Monoclinic Ca2VFeO5 from first principles

The starting structure is that of Ca2MnAlO5 (Ima2), with Mn replaced by V, and Al replaced by Fe.

Method
VASP relaxed the atoms and the lattice in PBE+U, with PBE PAW potentials (O, Ca_pv, V_pv, Fe_pv), a 520 eV cutoff, Gaussian smearing of 0.05 eV, U = 3.25 eV on V d, U = 5.3 eV on Fe d and 4×4×4 k-points along the computed cell's own vectors. r2SCAN was run once at that geometry, with no U, from the same starting spins. The spins are collinear and spin–orbit coupling is left out, so no moment has an orbital part. An atom's moment is the part within a sphere round it, so the atoms' moments needn't add up to the cell's. In a test, such moments on V to Ni lay typically 0.2 to 0.4 μB from measured ordered moments. In a test, a search of spin orders like the one below ended with antiparallel spins for three in four known antiferromagnets, and with parallel ones for seven in eight ferromagnets.

Computing times, on virtual CPUs of a shared Intel Xeon server
Method | k-points | Work | Runs | Total CPU time
PBE+U (VASP) | 4×4×4 | 1 cell of 18 atoms, relaxed | 20 | 8.9 h
r2SCAN (VASP) | 4×4×4 | 1 cell of 18 atoms, fixed geometry | 1 | 1.7 h
A total includes any relaxation, mostly from another method's geometry, and further runs for band edges, spin states, other properties or references, whose cells and meshes can differ.

The PBE+U formation energy is against the pure elements, each relaxed by the same method but with no U on V or Fe. It includes the fitted corrections of Wang et al. (2021) that the Materials Project uses: −0.687 eV for each O, −1.700 eV for each V and −2.256 eV for each Fe. In a test on known compounds, such values lay typically 0.05 eV per atom from measured enthalpies, and over 0.18 in one case of ten. It doesn't show whether the crystal is stable against other compounds.

Structure
The crystal is monoclinic (Cc). Its 18-atom cell in fractional coordinates:
a, b, c = 5.539, 5.642, 8.462 Å; α, β, γ = 70.53°, 70.79°, 90°
O 0.1377 0.3793 0.5042
O 0.6377 0.6165 0.5042
O 0.3684 0.9392 0.2787
O 0.5952 0.0585 0.7173
O 0.8684 0.2821 0.2787
O 0.0952 0.7242 0.7173
O 0.2921 0.3004 0.9619
O 0.1903 0.7602 0.038
O 0.6903 0.7018 0.038
O 0.7921 0.2377 0.9619
Ca 0.8538 0.9151 0.217
Ca 0.6394 0.6335 0.7789
Ca 0.1394 0.0876 0.7789
Ca 0.3538 0.368 0.217
V 0.4892 0.9994 0.0013
V 0.9892 0.4993 0.0013
Fe 0.7941 0.3116 0.5027
Fe 0.2941 0.6857 0.5027

Spin moments in μB, in the same order of atoms:
PBE+U: −0.01 0.01 −0.16 0.14 0.16 −0.14 0.00 0.00 0.00 0.00 0.01 0.00 0.00 −0.01 1.82 −1.82 4.15 −4.15
r2SCAN: 0.01 −0.01 0.19 −0.18 −0.19 0.18 0.00 0.00 0.00 0.00 −0.01 0.00 0.00 0.01 −1.70 1.70 −3.89 3.89

Results
Net spin moment of the 18-atom cell: PBE+U gives 0.00 μB, r2SCAN gives 0.01 μB
Formation energy: PBE+U gives −2.696 eV/atom
Volume: PBE+U gives 12.98 Å³ per atom

In PBE+U the state given has antiparallel spins that cancel, and a gap at the computed k-points. Its spins started with sizes of 3 μB on V and 5 μB on Fe. The crystal was first relaxed from a start with parallel spins, and two other patterns of signs were then tried at that geometry. The lower lay 59 meV per atom of Fe or V below the first state, so it was relaxed in its turn and is the one given. The first had parallel spins, with a net moment of 14.00 μB for this cell. An order that wasn't tried may lie lower. The relaxation kept the symmetry of the atoms and their starting spins. Any distortions of under 0.02 Å were then averaged out. The crystal started in the space group Ima2 and ended in Cc. That change may belong to this one state at 0 K, and need not be seen in a sample.